Relaxed structures: LiBaGaP2

Films of LiBaGaP2 were cut with (001), (100) or (110) faces. Each has the bulk's composition, and bare surfaces. Indices refer to the conventional cell of the ordered crystal (C2/m). The in-plane lattice was held at the bulk's, and all atoms relaxed.

LiBaGaP2 (C2/m), relaxed in PBEsol:
{"group": "C2/m", "cell": {"a": 12.735, "b": 4.043, "c": 9.83, "beta": 122.1}, "sites": [["Ba", "4i", 0.1801, 0.5, 0.1492], ["Ga", "4i", 0.0342, 0.5, 0.6822], ["Li", "4i", 0.1454, 0, 0.4295], ["P", "4i", 0.0546, 0, 0.8399], ["P", "4i", 0.1614, 0.5, 0.5733]]}

LiBaGaP2 (C2/m), relaxed in r2SCAN:
{"group": "C2/m", "cell": {"a": 12.925, "b": 4.074, "c": 9.95, "beta": 122.12}, "sites": [["Ba", "4i", 0.1798, 0.5, 0.1483], ["Ga", "4i", 0.033, 0.5, 0.6786], ["Li", "4i", 0.1472, 0, 0.4316], ["P", "4i", 0.053, 0, 0.8347], ["P", "4i", 0.1602, 0.5, 0.5732]]}

LiBaGaP2 (C2/m), relaxed in r2SCAN+D3(BJ):
{"group": "C2/m", "cell": {"a": 12.797, "b": 4.046, "c": 9.882, "beta": 121.97}, "sites": [["Ba", "4i", 0.1786, 0.5, 0.1483], ["Ga", "4i", 0.0331, 0.5, 0.6794], ["Li", "4i", 0.1469, 0, 0.4313], ["P", "4i", 0.0529, 0, 0.8357], ["P", "4i", 0.1606, 0.5, 0.5731]]}

The (001) surface of LiBaGaP2 (C2/m), 8.3 Å film, relaxed in HSE06:
10
Lattice="4.0692 0 0 -2.0346 6.4632 0 0 0 18.842" pbc="T T F"
P 0 1.529 6.585
Ba 0 5.096 6.608
Ga 2.035 2.114 7.85
P 2.035 4.337 8.759
Li 0 0.434 8.852
Li 0 4.867 9.99
P 2.035 0.965 10.083
Ga 2.035 3.187 10.992
Ba 0 0.206 12.234
P 0 3.773 12.257

The (001) surface of LiBaGaP2 (C2/m), 8.3 Å film, relaxed in PBEsol:
10
Lattice="4.0428 0 0 -2.0214 6.3676 0 0 0 18.842" pbc="T T F"
P 0 1.5 6.571
Ba 0 4.994 6.629
Ga 2.021 2.075 7.84
Li 0 0.433 8.839
P 2.021 4.28 8.768
Li 0 4.79 10.003
P 2.021 0.943 10.074
Ga 2.021 3.148 11.002
Ba 0 0.229 12.213
P 0 3.723 12.271

The (001) surface of LiBaGaP2 (C2/m), 8.3 Å film, relaxed in r2SCAN:
10
Lattice="4.0745 0 0 -2.0372 6.4625 0 0 0 18.842" pbc="T T F"
P 0 1.532 6.582
Ba 0 5.078 6.593
Ga 2.037 2.112 7.849
Li 0 0.434 8.849
P 2.037 4.331 8.759
Li 0 4.867 9.993
P 2.037 0.971 10.083
Ga 2.037 3.189 10.993
Ba 0 0.223 12.249
P 0 3.769 12.26

The (001) surface of LiBaGaP2 (C2/m), 8.3 Å film, relaxed in r2SCAN+D3(BJ):
10
Lattice="4.0462 0 0 -2.0231 6.3984 0 0 0 18.842" pbc="T T F"
P 0 1.507 6.581
Ba 0 5.027 6.586
Ga 2.023 2.085 7.852
P 2.023 4.291 8.762
Li 0 0.425 8.85
Li 0 4.824 9.992
P 2.023 0.958 10.08
Ga 2.023 3.163 10.99
Ba 0 0.221 12.256
P 0 3.741 12.261

The (100) surface of LiBaGaP2 (C2/m), 10.8 Å film, relaxed in HSE06:
20
Lattice="9.9318 0 0 0 4.0692 0 0 0 22.2812" pbc="T T F"
P 8.089 0 6.472
Li 7.146 2.035 6.791
Ba 3.73 0 6.955
Ga 0.052 0 7.844
P 1.551 2.035 7.849
Ga 6.998 0 8.569
P 5.473 2.035 8.834
Li 0.222 2.035 9.969
P 8.833 0 10.071
Ba 3.134 0 10.63
Ba 7.123 2.035 11.651
P 1.424 2.035 12.211
Li 0.104 0 12.312
P 4.784 0 13.448
Ga 3.259 2.035 13.712
P 8.706 0 14.432
Ga 0.273 2.035 14.437
Ba 6.526 2.035 15.326
Li 3.111 0 15.49
P 2.168 2.035 15.81

The (100) surface of LiBaGaP2 (C2/m), 10.8 Å film, relaxed in PBEsol:
20
Lattice="9.8296 0 0 0 4.0428 0 0 0 22.2812" pbc="T T F"
P 7.999 0 6.522
Li 7.032 2.021 6.874
Ba 3.731 0 6.995
Ga 0.07 0 7.885
P 1.57 2.021 7.876
Ga 6.914 0 8.625
P 5.393 2.021 8.893
Li 0.224 2.021 9.965
P 8.751 0 10.105
Ba 3.102 0 10.605
Ba 7.049 2.021 11.676
P 1.401 2.021 12.176
Li 0.098 0 12.316
P 4.758 0 13.388
Ga 3.237 2.021 13.657
P 8.581 0 14.405
Ga 0.252 2.021 14.396
Ba 6.421 2.021 15.286
Li 3.119 0 15.408
P 2.153 2.021 15.759

The (100) surface of LiBaGaP2 (C2/m), 10.8 Å film, relaxed in r2SCAN:
20
Lattice="9.951 0 0 0 4.0745 0 0 0 22.2812" pbc="T T F"
P 8.106 0 6.484
Li 7.154 2.037 6.805
Ba 3.744 0 6.939
P 1.547 2.037 7.843
Ga 0.05 0 7.852
Ga 7.013 0 8.575
P 5.487 2.037 8.837
Li 0.217 2.037 9.967
P 8.846 0 10.072
Ba 3.144 0 10.608
Ba 7.133 2.037 11.673
P 1.431 2.037 12.209
Li 0.109 0 12.315
P 4.79 0 13.444
Ga 3.264 2.037 13.706
P 8.729 0 14.439
Ga 0.276 2.037 14.429
Ba 6.532 2.037 15.342
Li 3.123 0 15.477
P 2.17 2.037 15.798

The (100) surface of LiBaGaP2 (C2/m), 10.8 Å film, relaxed in r2SCAN+D3(BJ):
20
Lattice="9.8823 0 0 0 4.0462 0 0 0 22.2812" pbc="T T F"
P 8.031 0 6.507
Ba 3.739 0 6.935
Li 7.082 2.023 6.855
Ga 0.048 0 7.866
P 1.542 2.023 7.853
Ga 6.955 0 8.608
P 5.436 2.023 8.874
Li 0.218 2.023 9.972
P 8.79 0 10.086
Ba 3.12 0 10.58
Ba 7.086 2.023 11.701
P 1.416 2.023 12.196
Li 0.105 0 12.309
P 4.77 0 13.407
Ga 3.251 2.023 13.673
P 8.663 0 14.428
Ga 0.276 2.023 14.415
Ba 6.467 2.023 15.346
Li 3.124 0 15.426
P 2.175 2.023 15.774

The (110) surface of LiBaGaP2 (C2/m), 7.6 Å film, relaxed in HSE06:
20
Lattice="6.7758 0.0005 0 -1.7258 8.5516 0 0 0 20.3124" pbc="T T F"
P 3.726 4.996 6.238
Ga 1.959 3.962 6.753
Li -0.918 4.623 7.342
Ba -0.672 8.119 7.355
P 0.513 2.684 7.858
Li 3.245 6.027 8.547
P 2.102 8.208 8.725
Ba 4.05 2.686 9.031
P -1.039 5.878 9.518
Ga 0.34 3.873 10.048
Ga 0.989 6.854 10.264
P 2.367 4.849 10.794
Ba 4.054 8.041 11.282
P 6.002 2.519 11.587
Li 4.86 4.7 11.765
P 0.815 8.043 12.454
Ba 2.001 2.607 12.958
Li 2.247 6.104 12.971
Ga -0.63 6.765 13.56
P 4.379 5.731 14.075

The (110) surface of LiBaGaP2 (C2/m), 7.6 Å film, relaxed in PBEsol:
20
Lattice="6.6808 0.0002 0 -1.702 8.4752 0 0 0 20.3124" pbc="T T F"
P 3.679 4.941 6.27
Ga 1.918 3.889 6.796
Li -0.861 4.555 7.349
Ba -0.713 8.011 7.365
P 0.509 2.598 7.944
Li 3.182 5.945 8.562
P 2.087 8.144 8.682
Ba 3.985 2.663 9.053
P -1.046 5.81 9.516
Ga 0.331 3.824 10.082
Ga 0.978 6.807 10.231
P 2.355 4.821 10.797
Ba 4.005 7.968 11.26
P 5.903 2.487 11.631
Li 4.808 4.686 11.75
P 0.8 8.033 12.368
Ba 2.022 2.62 12.947
Li 2.17 6.075 12.963
Ga -0.609 6.742 13.517
P 4.311 5.69 14.042

The (110) surface of LiBaGaP2 (C2/m), 7.6 Å film, relaxed in r2SCAN:
20
Lattice="6.776 -0.0009 0 -1.7276 8.5761 0 0 0 20.3124" pbc="T T F"
P 3.683 4.797 6.269
Ga 1.902 3.811 6.815
Ba -0.66 8.089 7.275
Li -0.912 4.533 7.354
P 0.483 2.584 8
Li 3.252 5.966 8.53
P 2.146 8.176 8.615
Ba 3.992 2.633 9.11
P -1.017 5.879 9.479
Ga 0.301 3.887 10.129
Ga 1.026 6.87 10.183
P 2.343 4.878 10.833
Ba 4.111 8.123 11.202
P 5.956 2.58 11.698
Li 4.85 4.789 11.783
P 0.844 8.173 12.313
Ba 1.987 2.668 13.037
Li 2.238 6.224 12.958
Ga -0.575 6.946 13.498
P 4.42 5.959 14.044

The (110) surface of LiBaGaP2 (C2/m), 7.6 Å film, relaxed in r2SCAN+D3(BJ):
20
Lattice="6.7106 -0.0042 0 -1.7151 8.5308 0 0 0 20.3124" pbc="T T F"
P 3.58 4.477 6.341
Ga 1.8 3.539 6.957
Ba -0.672 7.953 7.187
Li 5.759 4.32 7.442
P 0.399 2.383 8.232
P 2.189 8.052 8.429
Li 3.233 5.82 8.513
Ba 3.843 2.493 9.292
P -0.997 5.816 9.441
Ga 1.066 6.84 10.062
Ga 0.242 3.858 10.25
P 2.306 4.882 10.871
Ba 4.176 8.201 11.02
Li 4.786 4.874 11.799
P 5.83 2.642 11.883
P 0.909 8.315 12.08
Li 2.26 6.374 12.87
Ba 1.98 2.745 13.125
Ga -0.492 7.16 13.355
P 4.439 6.217 13.972
